Hexagonal Ge3Pb2C3 from first principles

This crystal was derived from Ge3Si2C3 (P-6m2; itself made from C by substitution) by replacing Si by Pb.

VASP relaxed the cell in r2SCAN+rVV10, with PBE PAW potentials (C, Ge_d, Pb_d), a 520 eV cutoff, Gaussian smearing of 0.1 eV.

Computing times, on virtual CPUs of a shared Intel Xeon server
Method | k-points | One run
r2SCAN+rVV10 (VASP) | 12×12×3 | not given
r2SCAN (GPAW) | 12×12×3 | 7.4 min on 2 CPUs
MVS (VASP) | 12×12×3 | not given
HSE06 (VASP) | 7×7×2 | not given
One run is the wall time to compute the 8-atom cell from scratch, at fixed geometry with those k-points, plus any analysis of its bands, orbitals and charges, which differs between methods.

A machine-learned potential finds that this structure, once disturbed, distorts and gains at least 1218 meV per atom. The formation energy's elemental references include diamond-cubic C. The density of states is a broadened average over interpolated bands, and can be 20% or more from the value at the Fermi level itself.

The crystal is hexagonal (P-6m2). Its primitive cell in JSON:
{"lattice_angstrom": [[3.851, 0.0, 0.0], [-1.9255, 3.3351, 0.0], [0.0, 0.0, 14.0745]], "species": ["C", "C", "C", "Pb", "Pb", "Ge", "Ge", "Ge"], "fractional": [[0.3333, 0.6667, 0.0], [0.6667, 0.3333, 0.2497], [0.6667, 0.3333, 0.7503], [0.0, 0.0, 0.0], [0.0, 0.0, 0.5], [0.0, 0.0, 0.2385], [0.0, 0.0, 0.7615], [0.3333, 0.6667, 0.5]]}

Method | Formation energy (eV/atom) | Volume per atom (Å³) | Density of states at E_F (states/eV per atom)
r2SCAN+rVV10 | 2.046 | 22.60 | 0.41

It has no band gap in r2SCAN+rVV10, and the states at the Fermi level are mainly C p and Ge p.

In r2SCAN+rVV10 it is unstable against its elements.